Relaxed structures: ScAl2Si

The amount of Pb in ScAl2Si was varied, by putting it in place of one Si atom in cells of 36 and 20 atoms. In each cell the atoms and the lattice relaxed.

ScAl2Si (I-4m2), relaxed in HSE06:
{"group": "I-4m2", "cell": {"a": 3.89, "c": 8.69}, "sites": [["Al", "2b", 0, 0, 0.5], ["Al", "2d", 0, 0.5, 0.75], ["Sc", "2a", 0, 0, 0], ["Si", "2c", 0, 0.5, 0.25]]}

ScAl2Si (I-4m2), relaxed in HSE12:
{"group": "I-4m2", "cell": {"a": 3.883, "c": 8.681}, "sites": [["Al", "2b", 0, 0, 0.5], ["Al", "2d", 0, 0.5, 0.75], ["Sc", "2a", 0, 0, 0], ["Si", "2c", 0, 0.5, 0.25]]}

Pb substituting for Si in ScAl2Si (I-4m2), 11.1% Pb, relaxed in r2SCAN:
{"group": "I-4m2", "cell": {"a": 11.742, "c": 8.778}, "sites": [["Al", "2b", 0, 0, 0.5], ["Al", "2d", 0, 0.5, 0.75], ["Al", "8g", 0.1731, 0.1731, 0], ["Al", "8h", 0.1668, 0.3332, 0.25], ["Al", "8i", 0, 0.1689, 0.7283], ["Al", "8i", 0, 0.3378, 0.4983], ["Pb", "2a", 0, 0, 0], ["Sc", "2c", 0, 0.5, 0.25], ["Sc", "8h", 0.166, 0.334, 0.75], ["Sc", "8i", 0, 0.1692, 0.2545], ["Si", "8g", 0.1664, 0.1664, 0.5], ["Si", "8i", 0, 0.332, 0.9987]]}

Pb substituting for Si in ScAl2Si (I-4m2), 11.1% Pb, relaxed in PBEsol:
{"group": "I-4m2", "cell": {"a": 11.695, "c": 8.733}, "sites": [["Al", "2b", 0, 0, 0.5], ["Al", "2c", 0, 0.5, 0.25], ["Al", "8g", 0.1667, 0.1667, 0], ["Al", "8h", 0.1732, 0.3268, 0.75], ["Al", "8i", 0, 0.1628, 0.2486], ["Al", "8i", 0, 0.331, 0.4831], ["Pb", "2d", 0, 0.5, 0.75], ["Sc", "2a", 0, 0, 0], ["Sc", "8g", 0.166, 0.166, 0.5], ["Sc", "8i", 0, 0.3307, 0.0047], ["Si", "8h", 0.1661, 0.3339, 0.25], ["Si", "8i", 0, 0.1682, 0.7487]]}

Pb substituting for Si in ScAl2Si (I-4m2), 11.1% Pb, relaxed in HSE06:
{"group": "I-4m2", "cell": {"a": 11.747, "c": 8.796}, "sites": [["Al", "2b", 0, 0, 0.5], ["Al", "2c", 0, 0.5, 0.25], ["Al", "8g", 0.1669, 0.1669, 0], ["Al", "8h", 0.1731, 0.3269, 0.75], ["Al", "8i", 0, 0.1625, 0.2484], ["Al", "8i", 0, 0.3311, 0.4807], ["Pb", "2d", 0, 0.5, 0.75], ["Sc", "2a", 0, 0, 0], ["Sc", "8g", 0.166, 0.166, 0.5], ["Sc", "8i", 0, 0.3307, 0.0046], ["Si", "8h", 0.1661, 0.3339, 0.25], ["Si", "8i", 0, 0.1681, 0.7483]]}

Pb substituting for Si in ScAl2Si (I-4m2), 11.1% Pb, relaxed in HSE12:
{"group": "I-4m2", "cell": {"a": 11.724, "c": 8.788}, "sites": [["Al", "2b", 0, 0, 0.5], ["Al", "2d", 0, 0.5, 0.75], ["Al", "8g", 0.173, 0.173, 0], ["Al", "8h", 0.1669, 0.3331, 0.25], ["Al", "8i", 0, 0.1688, 0.7308], ["Al", "8i", 0, 0.3375, 0.4984], ["Pb", "2a", 0, 0, 0], ["Sc", "2c", 0, 0.5, 0.25], ["Sc", "8h", 0.166, 0.334, 0.75], ["Sc", "8i", 0, 0.1693, 0.2545], ["Si", "8g", 0.166, 0.166, 0.5], ["Si", "8i", 0, 0.3319, 0.9983]]}

Pb substituting for Si in ScAl2Si (I-4m2), 20% Pb, relaxed in r2SCAN:
{"group": "I-4", "cell": {"a": 8.807, "c": 8.838}, "sites": [["Al", "2b", 0, 0, 0.5], ["Al", "2d", 0, 0.5, 0.75], ["Al", "8g", 0.0992, 0.3117, 0.9975], ["Al", "8g", 0.1005, 0.798, 0.2711], ["Pb", "2a", 0, 0, 0], ["Sc", "2c", 0, 0.5, 0.25], ["Sc", "8g", 0.1011, 0.7975, 0.7462], ["Si", "8g", 0.1038, 0.3007, 0.4984]]}

Pb substituting for Si in ScAl2Si (I-4m2), 20% Pb, relaxed in PBEsol:
{"group": "I-4", "cell": {"a": 8.769, "c": 8.791}, "sites": [["Al", "2b", 0, 0, 0.5], ["Al", "2d", 0, 0.5, 0.75], ["Al", "8g", 0.0998, 0.3122, 0.9981], ["Al", "8g", 0.1005, 0.7977, 0.266], ["Pb", "2a", 0, 0, 0], ["Sc", "2c", 0, 0.5, 0.25], ["Sc", "8g", 0.1009, 0.7974, 0.7461], ["Si", "8g", 0.1045, 0.3004, 0.4984]]}

Pb substituting for Si in ScAl2Si (I-4m2), 20% Pb, relaxed in HSE06:
{"group": "I-4", "cell": {"a": 8.809, "c": 8.857}, "sites": [["Al", "2b", 0, 0, 0.5], ["Al", "2d", 0, 0.5, 0.75], ["Al", "8g", 0.0994, 0.3118, 0.9978], ["Al", "8g", 0.1004, 0.798, 0.2684], ["Pb", "2a", 0, 0, 0], ["Sc", "2c", 0, 0.5, 0.25], ["Sc", "8g", 0.101, 0.7974, 0.746], ["Si", "8g", 0.1041, 0.3005, 0.4982]]}

Pb substituting for Si in ScAl2Si (I-4m2), 20% Pb, relaxed in HSE12:
{"group": "I-4", "cell": {"a": 8.793, "c": 8.847}, "sites": [["Al", "2b", 0, 0, 0.5], ["Al", "2d", 0, 0.5, 0.75], ["Al", "8g", 0.0994, 0.3117, 0.9978], ["Al", "8g", 0.1004, 0.798, 0.2683], ["Pb", "2a", 0, 0, 0], ["Sc", "2c", 0, 0.5, 0.25], ["Sc", "8g", 0.101, 0.7974, 0.746], ["Si", "8g", 0.1041, 0.3004, 0.4982]]}
